Crystal record: Ti2Ir3CuSi4 (P-4m2)

Ti2Ir3CuSi4 was built from Zr2Ir3CuSi4 (P-4m2) by replacing Zr by Ti.

Structure relaxed by r2SCAN in our DFT code. Relaxed separately: the hybrid HSE06 (our DFT code) and PBEsol (our DFT code).

Computing times, on virtual CPUs of a shared AMD EPYC server
Method | k-points | One run
r2SCAN (our DFT code) | 9×9×4 | 84 s on 1 CPU
PBEsol (our DFT code) | 9×9×4 | 72 s on 1 CPU
LAK (VASP) | 9×9×4 | not given
OFR2 (VASP) | 9×9×4 | not given
HSEsol (our DFT code) | 9×9×4 | 77 s on 8 CPUs
HSE06 (our DFT code) | 9×9×4 | 70 s on 8 CPUs
One run is the wall time to compute the 10-atom cell from scratch, at fixed geometry with those k-points, plus any analysis of its bands, orbitals and charges, which differs between methods.

A machine-learned potential finds that this structure, once disturbed, distorts and gains at least 38 meV per atom. HSE06 tends to make a metal's bands too wide and its moments too large, so a GGA is often nearer to measurement. The density of states is a broadened average over interpolated bands, and can be 20% or more from the value at the Fermi level itself.

data_Ti2Ir3CuSi4
_symmetry_space_group_name_H-M 'P-4m2'
_symmetry_Int_Tables_number 115
_cell_length_a 3.695
_cell_length_b 3.695
_cell_length_c 10.772
_cell_angle_alpha 90
_cell_angle_beta 90
_cell_angle_gamma 90
loop_
_atom_site_label
_atom_site_fract_x
_atom_site_fract_y
_atom_site_fract_z
Si1 0.5 0.5 0.5
Si2 0 0 0.5
Si3 0.5 0 0.1435
Cu1 0.5 0.5 0
Ti1 0 0.5 0.2108
Ir1 0 0 0
Ir2 0.5 0 0.3601

Property | r2SCAN | HSE06 | PBEsol
Formation energy (eV/atom) | −0.665 | −0.711 | −0.644
Volume per atom (Å³) | 14.71 | 14.59 | 14.55
Bulk modulus (GPa) | 187 | 192 | 188
Density of states at E_F (states/eV per atom) | 0.62 | 0.42 | 0.67
Shear modulus (GPa) | 46 | 59 | 36
Highest phonon at Γ (cm⁻¹) | n/a | 452 | 447

It has no band gap in r2SCAN, and the states at the Fermi level are mainly Ti d and Ir d. It has none in HSEsol or HSE06 either.

At 0 K, PBEsol finds no imaginary vibration at the zone centre, though the machine-learned potential PET-OMat-S finds it unstable, with imaginary vibration in a supercell of 40 atoms (down to 83i cm⁻¹).